Relaxed structures: CaPd2PAs

In CaPd2PAs, one As atom in 9 was replaced by Si, Sn or Bi. All runs used one cell of 45 atoms, in which the atoms and the lattice relaxed.

Si substituting for As in CaPd2PAs (I4mm), 1 in 9, relaxed in r2SCAN:
{"group": "I4mm", "cell": {"a": 12.646, "c": 9.957}, "sites": [["As", "8c", 0.1657, 0.1657, 0.4445], ["As", "8d", 0, 0.3322, 0.944], ["Ca", "2a", 0, 0, 0.3313], ["Ca", "8c", 0.1678, 0.1678, 0.8332], ["Ca", "8d", 0, 0.3335, 0.3338], ["P", "2a", 0, 0, 0.729], ["P", "8c", 0.1667, 0.1667, 0.211], ["P", "8d", 0, 0.3331, 0.7111], ["Pd", "4b", 0, 0.5, 0.0921], ["Pd", "8d", 0, 0.161, 0.0851], ["Pd", "8d", 0, 0.1645, 0.5944], ["Pd", "16e", 0.1661, 0.3326, 0.591], ["Si", "2a", 0, 0, 0.9539]]}

Si substituting for As in CaPd2PAs (I4mm), 1 in 9, relaxed in PBEsol:
{"group": "I4mm", "cell": {"a": 12.568, "c": 9.859}, "sites": [["As", "8c", 0.1656, 0.1656, 0.7793], ["As", "8d", 0, 0.3322, 0.279], ["Ca", "2a", 0, 0, 0.6656], ["Ca", "8c", 0.1677, 0.1677, 0.1671], ["Ca", "8d", 0, 0.3334, 0.6673], ["P", "2a", 0, 0, 0.0595], ["P", "8c", 0.1666, 0.1666, 0.5429], ["P", "8d", 0, 0.333, 0.0431], ["Pd", "4b", 0, 0.5, 0.4246], ["Pd", "8d", 0, 0.1617, 0.4194], ["Pd", "8d", 0, 0.1645, 0.9275], ["Pd", "16e", 0.1663, 0.3327, 0.9239], ["Si", "2a", 0, 0, 0.2872]]}

Sn substituting for As in CaPd2PAs (I4mm), 1 in 9, relaxed in r2SCAN:
{"group": "I4mm", "cell": {"a": 12.702, "c": 10.029}, "sites": [["As", "8c", 0.1665, 0.1665, 0.4445], ["As", "8d", 0, 0.334, 0.9428], ["Ca", "2a", 0, 0, 0.3322], ["Ca", "8c", 0.1696, 0.1696, 0.8297], ["Ca", "8d", 0, 0.3354, 0.3355], ["P", "2a", 0, 0, 0.7063], ["P", "8c", 0.1671, 0.1671, 0.2123], ["P", "8d", 0, 0.3334, 0.7107], ["Pd", "4b", 0, 0.5, 0.0939], ["Pd", "8d", 0, 0.1686, 0.5888], ["Pd", "8d", 0, 0.1757, 0.0979], ["Pd", "16e", 0.1659, 0.3327, 0.5904], ["Sn", "2a", 0, 0, 0.9565]]}

Sn substituting for As in CaPd2PAs (I4mm), 1 in 9, relaxed in PBEsol:
{"group": "I4mm", "cell": {"a": 12.63, "c": 9.922}, "sites": [["As", "8c", 0.1666, 0.1666, 0.446], ["As", "8d", 0, 0.3343, 0.9444], ["Ca", "2a", 0, 0, 0.3326], ["Ca", "8c", 0.1694, 0.1694, 0.8307], ["Ca", "8d", 0, 0.3356, 0.3357], ["P", "2a", 0, 0, 0.704], ["P", "8c", 0.1673, 0.1673, 0.2107], ["P", "8d", 0, 0.3333, 0.7094], ["Pd", "4b", 0, 0.5, 0.0928], ["Pd", "8d", 0, 0.1685, 0.5885], ["Pd", "8d", 0, 0.1763, 0.0987], ["Pd", "16e", 0.166, 0.3329, 0.59], ["Sn", "2a", 0, 0, 0.9564]]}

Bi substituting for As in CaPd2PAs (I4mm), 1 in 9, relaxed in r2SCAN:
{"group": "I4mm", "cell": {"a": 12.732, "c": 10.06}, "sites": [["As", "8c", 0.1671, 0.1671, 0.7772], ["As", "8d", 0, 0.3359, 0.2759], ["Bi", "2a", 0, 0, 0.2888], ["Ca", "2a", 0, 0, 0.666], ["Ca", "8c", 0.1693, 0.1693, 0.1629], ["Ca", "8d", 0, 0.3364, 0.6693], ["P", "2a", 0, 0, 0.027], ["P", "8c", 0.1671, 0.1671, 0.5453], ["P", "8d", 0, 0.3333, 0.0446], ["Pd", "4b", 0, 0.5, 0.4275], ["Pd", "8d", 0, 0.1706, 0.9194], ["Pd", "8d", 0, 0.1843, 0.4385], ["Pd", "16e", 0.1658, 0.3325, 0.9233]]}

Bi substituting for As in CaPd2PAs (I4mm), 1 in 9, relaxed in PBEsol:
{"group": "I4mm", "cell": {"a": 12.666, "c": 9.946}, "sites": [["As", "8c", 0.1671, 0.1671, 0.7788], ["As", "8d", 0, 0.3362, 0.2776], ["Bi", "2a", 0, 0, 0.2896], ["Ca", "2a", 0, 0, 0.6663], ["Ca", "8c", 0.1693, 0.1693, 0.1639], ["Ca", "8d", 0, 0.3367, 0.6696], ["P", "2a", 0, 0, 0.0253], ["P", "8c", 0.1674, 0.1674, 0.5436], ["P", "8d", 0, 0.3333, 0.043], ["Pd", "4b", 0, 0.5, 0.4269], ["Pd", "8d", 0, 0.1704, 0.9191], ["Pd", "8d", 0, 0.1842, 0.4384], ["Pd", "16e", 0.1659, 0.3326, 0.923]]}
